Relaxed structures: Zr3Ag

Biaxial strain was applied to Zr3Ag in the (001) plane. Positive strain is tensile. The atoms and the rest of the lattice relaxed, so that the only stress is the imposed one.

Zr3Ag (Pm-3m), relaxed in revPBE (GPAW):
{"group": "Pm-3m", "cell": {"a": 4.429}, "sites": [["Ag", "1a", 0, 0, 0], ["Zr", "3c", 0, 0.5, 0.5]]}

Zr3Ag (Pm-3m), relaxed in AM05 (SIESTA):
{"group": "Pm-3m", "cell": {"a": 4.353}, "sites": [["Ag", "1a", 0, 0, 0], ["Zr", "3c", 0, 0.5, 0.5]]}

Zr3Ag (Pm-3m), -0.5% biaxial strain in the (001) plane, relaxed in PBEsol (VASP):
{"group": "P4/mmm", "cell": {"a": 4.323, "c": 4.374}, "sites": [["Ag", "1a", 0, 0, 0], ["Zr", "1c", 0.5, 0.5, 0], ["Zr", "2e", 0, 0.5, 0.5]]}

Zr3Ag (Pm-3m), -0.5% biaxial strain in the (001) plane, relaxed in revPBE (GPAW):
{"group": "P4/mmm", "cell": {"a": 4.406, "c": 4.458}, "sites": [["Ag", "1a", 0, 0, 0], ["Zr", "1c", 0.5, 0.5, 0], ["Zr", "2e", 0, 0.5, 0.5]]}

Zr3Ag (Pm-3m), -0.5% biaxial strain in the (001) plane, relaxed in r2SCAN (VASP):
{"group": "P4/mmm", "cell": {"a": 4.377, "c": 4.427}, "sites": [["Ag", "1a", 0, 0, 0], ["Zr", "1c", 0.5, 0.5, 0], ["Zr", "2e", 0, 0.5, 0.5]]}

Zr3Ag (Pm-3m), -0.5% biaxial strain in the (001) plane, relaxed in AM05 (SIESTA):
{"group": "P4/mmm", "cell": {"a": 4.332, "c": 4.384}, "sites": [["Ag", "1a", 0, 0, 0], ["Zr", "1c", 0.5, 0.5, 0], ["Zr", "2e", 0, 0.5, 0.5]]}

Zr3Ag (Pm-3m), -1% biaxial strain in the (001) plane, relaxed in PBEsol (VASP):
{"group": "P4/mmm", "cell": {"a": 4.301, "c": 4.403}, "sites": [["Ag", "1a", 0, 0, 0], ["Zr", "1c", 0.5, 0.5, 0], ["Zr", "2e", 0, 0.5, 0.5]]}

Zr3Ag (Pm-3m), -1% biaxial strain in the (001) plane, relaxed in revPBE (GPAW):
{"group": "P4/mmm", "cell": {"a": 4.384, "c": 4.486}, "sites": [["Ag", "1a", 0, 0, 0], ["Zr", "1c", 0.5, 0.5, 0], ["Zr", "2e", 0, 0.5, 0.5]]}

Zr3Ag (Pm-3m), -1% biaxial strain in the (001) plane, relaxed in AM05 (SIESTA):
{"group": "P4/mmm", "cell": {"a": 4.31, "c": 4.413}, "sites": [["Ag", "1a", 0, 0, 0], ["Zr", "1c", 0.5, 0.5, 0], ["Zr", "2e", 0, 0.5, 0.5]]}

Zr3Ag (Pm-3m), -1.5% biaxial strain in the (001) plane, relaxed in PBEsol (VASP):
{"group": "P4/mmm", "cell": {"a": 4.279, "c": 4.431}, "sites": [["Ag", "1a", 0, 0, 0], ["Zr", "1c", 0.5, 0.5, 0], ["Zr", "2e", 0, 0.5, 0.5]]}

Zr3Ag (Pm-3m), -1.5% biaxial strain in the (001) plane, relaxed in revPBE (GPAW):
{"group": "P4/mmm", "cell": {"a": 4.362, "c": 4.514}, "sites": [["Ag", "1a", 0, 0, 0], ["Zr", "1c", 0.5, 0.5, 0], ["Zr", "2e", 0, 0.5, 0.5]]}

Zr3Ag (Pm-3m), -1.5% biaxial strain in the (001) plane, relaxed in r2SCAN (VASP):
{"group": "P4/mmm", "cell": {"a": 4.333, "c": 4.482}, "sites": [["Ag", "1a", 0, 0, 0], ["Zr", "1c", 0.5, 0.5, 0], ["Zr", "2e", 0, 0.5, 0.5]]}

Zr3Ag (Pm-3m), -1.5% biaxial strain in the (001) plane, relaxed in AM05 (SIESTA):
{"group": "P4/mmm", "cell": {"a": 4.288, "c": 4.443}, "sites": [["Ag", "1a", 0, 0, 0], ["Zr", "1c", 0.5, 0.5, 0], ["Zr", "2e", 0, 0.5, 0.5]]}

Zr3Ag (Pm-3m), -1.5% biaxial strain in the (001) plane, other dimensions held, relaxed in PBEsol (VASP):
{"group": "P4/mmm", "cell": {"a": 4.279, "c": 4.344}, "sites": [["Ag", "1a", 0, 0, 0], ["Zr", "1c", 0.5, 0.5, 0], ["Zr", "2e", 0, 0.5, 0.5]]}

Zr3Ag (Pm-3m), -1.5% biaxial strain in the (001) plane, other dimensions held, relaxed in revPBE (GPAW):
{"group": "P4/mmm", "cell": {"a": 4.362, "c": 4.428}, "sites": [["Ag", "1a", 0, 0, 0], ["Zr", "1c", 0.5, 0.5, 0], ["Zr", "2e", 0, 0.5, 0.5]]}

Zr3Ag (Pm-3m), -1.5% biaxial strain in the (001) plane, other dimensions held, relaxed in r2SCAN (VASP):
{"group": "P4/mmm", "cell": {"a": 4.333, "c": 4.399}, "sites": [["Ag", "1a", 0, 0, 0], ["Zr", "1c", 0.5, 0.5, 0], ["Zr", "2e", 0, 0.5, 0.5]]}

Zr3Ag (Pm-3m), -1.5% biaxial strain in the (001) plane, other dimensions held, relaxed in AM05 (SIESTA):
{"group": "P4/mmm", "cell": {"a": 4.288, "c": 4.353}, "sites": [["Ag", "1a", 0, 0, 0], ["Zr", "1c", 0.5, 0.5, 0], ["Zr", "2e", 0, 0.5, 0.5]]}
